Computed properties of ScAlCTe (R3m)

This crystal was built from InAlCTe (R3m; itself made from InAs by substitution) by replacing In by Sc.

The geometry is from PBEsol (VASP, 520 eV cutoff) under symmetry constraints. Single-point runs followed with G0W0@PBE (VASP). Values from the machine-learned potential MACE-MPA-0 and r2SCAN (GPAW) follow a separate relaxation.

Computing times, on virtual CPUs of a shared server
Method | k-points | One run
PBEsol (VASP) | 8×8×8 | not given
r2SCAN (GPAW) | 8×8×8 | 3.1 min on 4 CPUs
HSE06 (VASP) | 5×5×5 | not given
G0W0@PBE (VASP) | 4×4×4 | not given
MACE-MPA-0 | n/a | under 1 s on 1 CPU
One run is the wall time to compute the 4-atom cell from scratch, at fixed geometry with those k-points, plus any analysis of its bands, orbitals and charges, which differs between methods.

The G0W0@PBE gap is rough, as its k-mesh is coarse. Spin-orbit coupling is left out of the properties listed below, though the crystal holds Te. The formation energy's elemental references include diamond-cubic C.

Trigonal, R3m (No. 160, hexagonal axes), with a = 3.799 Å, c = 20.518 Å
C 3a (0, 0, 0.9958)
Al 3a (0, 0, 0.9038)
Sc 3a (0, 0, 0.3523)
Te 3a (0, 0, 0.4981)

Sc has 3 C at 2.24 and 1 Te at 2.99 Å; Al has 1 C at 1.89 and 3 Te at 2.65 Å.

At 0 K, PBEsol finds no imaginary vibration at the zone centre.

Band gap (eV): PBEsol gives 0.60, G0W0@PBE gives 1.29, r2SCAN gives 1.14
Formation energy (eV/atom): PBEsol gives −0.204, MACE-MPA-0 gives −0.218, r2SCAN gives −0.398
Volume per atom (Å³): PBEsol gives 21.37, MACE-MPA-0 gives 21.34, r2SCAN gives 21.84
Bulk modulus (GPa): PBEsol gives 70, MACE-MPA-0 gives 67
Harmonic-mean electron mass (m_e): PBEsol gives 0.419
Shear modulus (GPa): PBEsol gives 22, MACE-MPA-0 gives 14
Debye temperature from elasticity (K): PBEsol gives 278, MACE-MPA-0 gives 224
Highest TO phonon at Γ (cm⁻¹): PBEsol gives 760, MACE-MPA-0 gives 634

In PBEsol the gap is indirect; the valence edge is mainly Te p.